Mg6RhAg2 (P-3m1)

The starting structure is a calculated one from the Alexandria database (agm005722970).

Structure relaxed by r2SCAN in our DFT code. Relaxed separately: PBEsol (our DFT code) and the machine-learned potential PET-MAD-S 1.6.

Computing times, on virtual CPUs of a shared Intel Xeon server
Method | k-points | One run
r2SCAN (our DFT code) | 7×7×4 | 69 s on 1 CPU
r2SCAN (VASP) | 7×7×4 | not given
PBEsol (our DFT code) | 7×7×4 | 34 s on 1 CPU
r2SCAN+SOC (our DFT code) | 7×7×4 | 2.4 min on 1 CPU
HSE06 (our DFT code) | 7×7×4 | 79 s on 6 CPUs
PET-MAD-S 1.6 | n/a | under 1 s on 1 CPU
PBEsol+DMFT (w2dynamics) | 8×8×4 | not given
One run is the wall time to compute the 9-atom cell from scratch, at fixed geometry with those k-points, plus any analysis of its bands, orbitals and charges, which differs between methods. DMFT's k-points and times are for primitive cells, which can have fewer atoms, and one run covers its bands and all the iterations of its loop.

The density of states is a broadened average over interpolated bands, and can be 20% or more from the value at the Fermi level itself.

data_Mg6RhAg2
_symmetry_space_group_name_H-M 'P-3m1'
_symmetry_Int_Tables_number 164
_cell_length_a 4.667
_cell_length_b 4.667
_cell_length_c 8.748
_cell_angle_alpha 90
_cell_angle_beta 90
_cell_angle_gamma 120
loop_
_atom_site_label
_atom_site_fract_x
_atom_site_fract_y
_atom_site_fract_z
Mg1 0 0 0.2994
Mg2 0.6667 0.3333 0.0874
Mg3 0.6667 0.3333 0.4431
Rh1 0 0 0
Ag1 0.3333 0.6667 0.2296

At 0 K, PBEsol finds no imaginary vibration at the zone centre.

Property | r2SCAN | PBEsol | PET-MAD-S 1.6
Formation energy (eV/atom) | −0.190 | −0.189 | −0.206
Volume per atom (Å³) | 18.34 | 18.13 | 18.19
Bulk modulus (GPa) | n/a | 62 | 60
Density of states at E_F (states/eV per atom) | 0.36 | 0.38 | n/a
Shear modulus (GPa) | n/a | 22 | 26
Debye temperature from elasticity (K) | n/a | 273 | 296
Highest phonon at Γ (cm⁻¹) | n/a | 296 | 308

It has no band gap in r2SCAN. It has none in HSE06 either. Dynamical mean-field theory (PBEsol+DMFT in w2dynamics; U = 4.5 eV and J = 0.67 eV on Rh d) describes the paramagnet at 600 K. Such results depend on U and J. The paramagnet is a Fermi liquid. It has a mass enhancement of 1.0 and no large unscreened d moment.